Relaxed structures: NiSi

A uniaxial stress strained NiSi along [010]. Positive strain is tensile. The atoms and the rest of the lattice relaxed, so that the only stress is the imposed one.

NiSi (Pmmn), relaxed in PBE (VASP):
{"group": "Pmmn", "origin": 2, "cell": {"a": 3.032, "b": 3.271, "c": 4.72}, "sites": [["Ni", "2a", 0.25, 0.25, 0.3422], ["Si", "2a", 0.25, 0.25, 0.843]]}

NiSi (Pmmn), +1.2% uniaxial strain along [010], relaxed in PBE (VASP):
{"group": "Pmmn", "origin": 2, "cell": {"a": 2.998, "b": 3.311, "c": 4.716}, "sites": [["Ni", "2a", 0.25, 0.25, 0.3422], ["Si", "2a", 0.25, 0.25, 0.8428]]}

NiSi (Pmmn), +1.2% uniaxial strain along [010], relaxed in LDA (SIESTA):
{"group": "Pmmn", "origin": 2, "cell": {"a": 2.893, "b": 3.278, "c": 4.654}, "sites": [["Ni", "2a", 0.25, 0.25, 0.3433], ["Si", "2a", 0.25, 0.25, 0.842]]}

NiSi (Pmmn), +2.4% uniaxial strain along [010], relaxed in PBE (VASP):
{"group": "Pmmn", "origin": 2, "cell": {"a": 2.968, "b": 3.351, "c": 4.713}, "sites": [["Ni", "2a", 0.25, 0.25, 0.342], ["Si", "2a", 0.25, 0.25, 0.8424]]}

NiSi (Pmmn), +2.4% uniaxial strain along [010], relaxed in LDA (SIESTA):
{"group": "Pmmn", "origin": 2, "cell": {"a": 2.86, "b": 3.317, "c": 4.655}, "sites": [["Ni", "2a", 0.25, 0.25, 0.343], ["Si", "2a", 0.25, 0.25, 0.8416]]}

NiSi (Pmmn), +3.6% uniaxial strain along [010], relaxed in PBE (VASP):
{"group": "Pmmn", "origin": 2, "cell": {"a": 2.936, "b": 3.39, "c": 4.714}, "sites": [["Ni", "2a", 0.25, 0.25, 0.3417], ["Si", "2a", 0.25, 0.25, 0.8418]]}

NiSi (Pmmn), +3.6% uniaxial strain along [010], relaxed in r2SCAN+rVV10 (VASP):
{"group": "Pmmn", "origin": 2, "cell": {"a": 2.853, "b": 3.38, "c": 4.666}, "sites": [["Ni", "2a", 0.25, 0.25, 0.3429], ["Si", "2a", 0.25, 0.25, 0.8422]]}

NiSi (Pmmn), +3.6% uniaxial strain along [010], relaxed in LDA (SIESTA):
{"group": "Pmmn", "origin": 2, "cell": {"a": 2.834, "b": 3.355, "c": 4.652}, "sites": [["Ni", "2a", 0.25, 0.25, 0.3428], ["Si", "2a", 0.25, 0.25, 0.8411]]}

NiSi (Pmmn), +3.6% uniaxial strain along [010], other dimensions held, relaxed in PBE (VASP):
{"group": "Pmmn", "origin": 2, "cell": {"a": 3.031, "b": 3.39, "c": 4.72}, "sites": [["Ni", "2a", 0.25, 0.25, 0.3413], ["Si", "2a", 0.25, 0.25, 0.8417]]}

NiSi (Pmmn), +3.6% uniaxial strain along [010], other dimensions held, relaxed in LDA (SIESTA):
{"group": "Pmmn", "origin": 2, "cell": {"a": 2.93, "b": 3.355, "c": 4.653}, "sites": [["Ni", "2a", 0.25, 0.25, 0.3425], ["Si", "2a", 0.25, 0.25, 0.8408]]}
